Relaxed structures: WMoN2

In WMoN2, every Mo atom was replaced by Al, Ru or Ta. Each began in the structure of WMoN2, and the atoms and the lattice relaxed within its symmetry.

WMoN2 (P3m1), relaxed in vdW-DF-cx (Quantum ESPRESSO):
{"group": "P3m1", "cell": {"a": 2.903, "c": 6.352}, "sites": [["Mo", "1b", "1/3", "2/3", 0.3453], ["N", "1b", "1/3", "2/3", 0.0322], ["N", "1c", "2/3", "1/3", 0.5305], ["W", "1c", "2/3", "1/3", 0.842]]}

WMoN2 (P3m1), relaxed in MS-PBEl (VASP):
{"group": "P3m1", "cell": {"a": 2.911, "c": 6.383}, "sites": [["Mo", "1b", "1/3", "2/3", 0.3453], ["N", "1b", "1/3", "2/3", 0.0314], ["N", "1c", "2/3", "1/3", 0.5316], ["W", "1c", "2/3", "1/3", 0.8417]]}

WMoN2 (P3m1), relaxed in r2SCAN (VASP):
{"group": "P3m1", "cell": {"a": 2.926, "c": 6.342}, "sites": [["Mo", "1b", "1/3", "2/3", 0.3461], ["N", "1b", "1/3", "2/3", 0.0312], ["N", "1c", "2/3", "1/3", 0.5307], ["W", "1c", "2/3", "1/3", 0.8421]]}

WMoN2 (P3m1), relaxed in HSE06 (our DFT code):
{"group": "P3m1", "cell": {"a": 2.924, "c": 6.236}, "sites": [["Mo", "1b", "1/3", "2/3", 0.349], ["N", "1b", "1/3", "2/3", 0.0312], ["N", "1c", "2/3", "1/3", 0.5282], ["W", "1c", "2/3", "1/3", 0.8416]]}

WMoN2 (P3m1), relaxed in HISS+SOC (our DFT code):
{"group": "P3m1", "cell": {"a": 2.921, "c": 6.197}, "sites": [["Mo", "1b", "1/3", "2/3", 0.3504], ["N", "1b", "1/3", "2/3", 0.0303], ["N", "1c", "2/3", "1/3", 0.5287], ["W", "1c", "2/3", "1/3", 0.8406]]}

WAlN2 (P3m1), relaxed in vdW-DF-cx (Quantum ESPRESSO):
{"group": "P3m1", "cell": {"a": 2.973, "c": 5.795}, "sites": [["Al", "1b", "1/3", "2/3", 0.3728], ["N", "1b", "1/3", "2/3", 0.0493], ["N", "1c", "2/3", "1/3", 0.4889], ["W", "1c", "2/3", "1/3", 0.8389]]}

WAlN2 (P3m1), relaxed in HSE06 (our DFT code):
{"group": "P3m1", "cell": {"a": 2.963, "c": 5.764}, "sites": [["Al", "1b", "1/3", "2/3", 0.3731], ["N", "1b", "1/3", "2/3", 0.0498], ["N", "1c", "2/3", "1/3", 0.4888], ["W", "1c", "2/3", "1/3", 0.8383]]}

WAlN2 (P3m1), relaxed in HISS+SOC (our DFT code):
{"group": "P3m1", "cell": {"a": 2.957, "c": 5.736}, "sites": [["Al", "1b", "1/3", "2/3", 0.3735], ["N", "1b", "1/3", "2/3", 0.0495], ["N", "1c", "2/3", "1/3", 0.4877], ["W", "1c", "2/3", "1/3", 0.8393]]}

WRuN2 (P3m1), relaxed in PBEsol (our DFT code):
{"group": "P3m1", "cell": {"a": 2.837, "c": 6.398}, "sites": [["N", "1b", "1/3", "2/3", 0.0346], ["N", "1c", "2/3", "1/3", 0.524], ["Ru", "1b", "1/3", "2/3", 0.3487], ["W", "1c", "2/3", "1/3", 0.8426]]}

WRuN2 (P3m1), relaxed in vdW-DF-cx (Quantum ESPRESSO):
{"group": "P3m1", "cell": {"a": 2.838, "c": 6.436}, "sites": [["N", "1b", "1/3", "2/3", 0.0354], ["N", "1c", "2/3", "1/3", 0.5243], ["Ru", "1b", "1/3", "2/3", 0.3481], ["W", "1c", "2/3", "1/3", 0.8422]]}

WRuN2 (P3m1), relaxed in MS-PBEl (VASP):
{"group": "P3m1", "cell": {"a": 2.849, "c": 6.459}, "sites": [["N", "1b", "1/3", "2/3", 0.0344], ["N", "1c", "2/3", "1/3", 0.5247], ["Ru", "1b", "1/3", "2/3", 0.3488], ["W", "1c", "2/3", "1/3", 0.8421]]}

WRuN2 (P3m1), relaxed in r2SCAN (VASP) (doubtful: it relaxed to a cell whose proportions differ from the given one's by over 8%):
{"group": "P3m1", "cell": {"a": 3.029, "c": 5.944}, "sites": [["N", "1b", "1/3", "2/3", 0.034], ["N", "1c", "2/3", "1/3", 0.5027], ["Ru", "1b", "1/3", "2/3", 0.3758], ["W", "1c", "2/3", "1/3", 0.8375]]}

WRuN2 (P3m1), relaxed in HSE06 (our DFT code) (doubtful: it relaxed to a cell whose proportions differ from the given one's by over 8%):
{"group": "P3m1", "cell": {"a": 3.016, "c": 5.882}, "sites": [["N", "1b", "1/3", "2/3", 0.0338], ["N", "1c", "2/3", "1/3", 0.5022], ["Ru", "1b", "1/3", "2/3", 0.3778], ["W", "1c", "2/3", "1/3", 0.8363]]}

WRuN2 (P3m1), relaxed in HISS+SOC (our DFT code) (doubtful: it relaxed to a cell whose proportions differ from the given one's by over 8%):
{"group": "P3m1", "cell": {"a": 3.016, "c": 5.844}, "sites": [["N", "1b", "1/3", "2/3", 0.0333], ["N", "1c", "2/3", "1/3", 0.502], ["Ru", "1b", "1/3", "2/3", 0.3788], ["W", "1c", "2/3", "1/3", 0.8359]]}

WTaN2 (P3m1), relaxed in vdW-DF-cx (Quantum ESPRESSO):
{"group": "P3m1", "cell": {"a": 3.021, "c": 6.212}, "sites": [["N", "1b", "1/3", "2/3", 0.0286], ["N", "1c", "2/3", "1/3", 0.5295], ["Ta", "1b", "1/3", "2/3", 0.3478], ["W", "1c", "2/3", "1/3", 0.8441]]}

WTaN2 (P3m1), relaxed in HSE06 (our DFT code):
{"group": "P3m1", "cell": {"a": 3.053, "c": 6.094}, "sites": [["N", "1b", "1/3", "2/3", 0.0297], ["N", "1c", "2/3", "1/3", 0.5248], ["Ta", "1b", "1/3", "2/3", 0.3512], ["W", "1c", "2/3", "1/3", 0.8443]]}

WTaN2 (P3m1), relaxed in HISS+SOC (our DFT code):
{"group": "P3m1", "cell": {"a": 3.037, "c": 6.104}, "sites": [["N", "1b", "1/3", "2/3", 0.0319], ["N", "1c", "2/3", "1/3", 0.5239], ["Ta", "1b", "1/3", "2/3", 0.3512], ["W", "1c", "2/3", "1/3", 0.843]]}

WTaN2 (P3m1), held on the lattice of WMoN2, relaxed in PBEsol (our DFT code):
{"group": "P3m1", "cell": {"a": 2.904, "c": 6.312}, "sites": [["N", "1b", "1/3", "2/3", 0.0305], ["N", "1c", "2/3", "1/3", 0.5344], ["Ta", "1b", "1/3", "2/3", 0.3436], ["W", "1c", "2/3", "1/3", 0.8415]]}

WTaN2 (P3m1), held on the lattice of WMoN2, relaxed in vdW-DF-cx (Quantum ESPRESSO):
{"group": "P3m1", "cell": {"a": 2.903, "c": 6.352}, "sites": [["N", "1b", "1/3", "2/3", 0.0313], ["N", "1c", "2/3", "1/3", 0.5345], ["Ta", "1b", "1/3", "2/3", 0.3432], ["W", "1c", "2/3", "1/3", 0.8409]]}

WTaN2 (P3m1), held on the lattice of WMoN2, relaxed in HSE06 (our DFT code):
{"group": "P3m1", "cell": {"a": 2.924, "c": 6.235}, "sites": [["N", "1b", "1/3", "2/3", 0.0311], ["N", "1c", "2/3", "1/3", 0.5324], ["Ta", "1b", "1/3", "2/3", 0.3444], ["W", "1c", "2/3", "1/3", 0.8422]]}

WTaN2 (P3m1), held on the lattice of WMoN2, relaxed in HISS+SOC (our DFT code):
{"group": "P3m1", "cell": {"a": 2.924, "c": 6.19}, "sites": [["N", "1b", "1/3", "2/3", 0.0323], ["N", "1c", "2/3", "1/3", 0.5306], ["Ta", "1b", "1/3", "2/3", 0.345], ["W", "1c", "2/3", "1/3", 0.842]]}
